Relaxed structures: Al2NP

A uniaxial stress strained Al2NP along [1-100]. Positive strain is tensile. Indices refer to the conventional cell of the ordered crystal (R3m). The atoms and the rest of the lattice relaxed, so that the only stress is the imposed one.

Al2NP (R3m), -2% uniaxial strain along [1-100], relaxed in PBEsol (VASP):
{"group": "Cm", "cell": {"a": 5.851, "b": 3.477, "c": 6.112, "beta": 107.69}, "sites": [["Al", "2a", 0.0133, 0, 0.0371], ["Al", "2a", 0.4821, 0, 0.4522], ["N", "2a", 0.3759, 0, 0.1258], ["P", "2a", 0.3788, 0.5, 0.6349]]}

Al2NP (R3m), -3% uniaxial strain along [1-100], relaxed in PBEsol (VASP):
{"group": "Cm", "cell": {"a": 5.791, "b": 3.486, "c": 6.106, "beta": 107.14}, "sites": [["Al", "2a", 0.0135, 0, 0.0371], ["Al", "2a", 0.4809, 0, 0.4514], ["N", "2a", 0.3763, 0, 0.1258], ["P", "2a", 0.3793, 0.5, 0.6357]]}

Al2NP (R3m), -3% uniaxial strain along [1-100], other dimensions held, relaxed in PBEsol (VASP):
{"group": "Cm", "cell": {"a": 5.791, "b": 3.447, "c": 6.122, "beta": 108.38}, "sites": [["Al", "2a", 0.0176, 0.5, 0.549], ["Al", "2a", 0.4894, 0.5, 0.9628], ["N", "2a", 0.1256, 0.5, 0.8748], ["P", "2a", 0.1174, 0, 0.3634]]}
